Trigonal HfZr2Ge2 from first principles

HfZr2Ge2 was built from HfTi2C2 (P3m1; itself made from Ti3C2 by substitution) by replacing Ti by Zr, then replacing C by Ge.

Structure relaxed by r2SCAN in the program VASP. Also run on that structure: LDA (Quantum ESPRESSO). Relaxed separately: PBEsol (GPAW) and the machine-learned potential MACE-MPA-0.

Computing times, on virtual CPUs of a shared Intel Xeon server
Method | k-points | One run
r2SCAN (VASP) | 10×10×2 | not given
r2SCAN (GPAW) | 10×10×2 | 15 min on 8 CPUs
PBEsol (GPAW) | 10×10×2 | 2.1 min on 4 CPUs
LDA (Quantum ESPRESSO) | 10×10×2 | not given
MS1 (VASP) | 10×10×2 | not given
MACE-MPA-0 | n/a | under 1 s on 1 CPU
One run is the wall time to compute the 10-atom cell from scratch, at fixed geometry with those k-points, plus any analysis of its bands, orbitals and charges, which differs between methods.

A machine-learned potential finds that this structure, once disturbed, distorts and gains at least 166 meV per atom. The density of states is a broadened average over interpolated bands, and can be 20% or more from the value at the Fermi level itself.

The crystal is trigonal (P3m1). Its primitive cell in extended XYZ format, in Å:
10
Lattice="3.7653 0 0 -1.8827 3.2608 0 0 0 18.2981" pbc="T T T"
Ge 0 0 16.672
Ge 1.883 1.087 7.564
Ge 0 0 10.719
Ge 1.883 1.087 1.626
Zr 1.883 1.087 15.184
Zr 0 0 3.112
Zr 1.883 1.087 12.199
Zr 0 2.174 18.297
Hf 0 0 6.12
Hf 0 2.174 9.147

Formation energy (eV/atom): r2SCAN gives −0.310, PBEsol gives −0.268, MACE-MPA-0 gives −0.252
Volume per atom (Å³): r2SCAN gives 22.47, PBEsol gives 21.74, MACE-MPA-0 gives 22.54
Density of states at E_F (states/eV per atom): r2SCAN gives 0.57, PBEsol gives 0.55, LDA gives 0.65

It has no band gap in r2SCAN, and the states at the Fermi level are mainly Zr d and Hf d. The hybrid HSE06 in the program VASP has no result, as it failed a test of convergence.

At 0 K, MACE-MPA-0 finds it unstable, with imaginary vibration at the zone centre (down to 44i cm⁻¹).